Crystal record: TiFe2Ni3O8 (C2/m)

This crystal was built from Fe3Ni3O8 (R-3m; itself made from Co3O4 by substitution) by replacing 33.3% of the Fe by Ti in an ordered pattern.

PBEsol: plane-wave DFT (VASP), gave the structure
CHGNet 0.3.0: machine-learned potential, relaxed for itself

Computing times, on virtual CPUs of a shared server
Method | k-points | One run
PBEsol (VASP) | 7×7×7 | 7.2 min on 16 CPUs
CHGNet 0.3.0 | n/a | under 1 s on 1 CPU
One run is the wall time to compute the 14-atom cell from scratch, at fixed geometry with those k-points, plus any analysis of its bands, orbitals and charges, which differs between methods.

PBEsol often misses the gap of magnetic compounds like this one. Bulk TiFe2Ni3O8 was computed with parallel spins. At its relaxed geometry under PBEsol, one antiparallel start ends about 65 meV per magnetic atom higher, and no other order was tried.

The crystal is monoclinic (C2/m). Its primitive cell in extended XYZ format, in Å:
14
Lattice="2.8472 1.5905 4.8284 -2.8264 1.6318 4.801 0.0462 -3.261 4.8284" pbc="T T T"
O 1.316 0.775 5.95
O 0.08 1.489 8.507
O 1.339 -0.773 8.535
O 0.065 -0.038 10.709
O -1.272 0.734 5.923
O 0.002 -0.001 3.748
O -1.249 -0.814 8.507
O -0.014 -1.527 5.95
Ti 1.447 -0.835 4.828
Fe 0.01 1.611 4.815
Fe -1.39 -0.815 4.815
Ni 0.033 -0.019 7.229
Ni 0.017 -0.01 12.628
Ni 0.049 -0.029 1.83

At 0 K, CHGNet 0.3.0 finds no imaginary vibration at the zone centre.

Property | Method and value
Volume per atom (Å³) | CHGNet 0.3.0 gives 10.97
Bulk modulus (GPa) | CHGNet 0.3.0 gives 124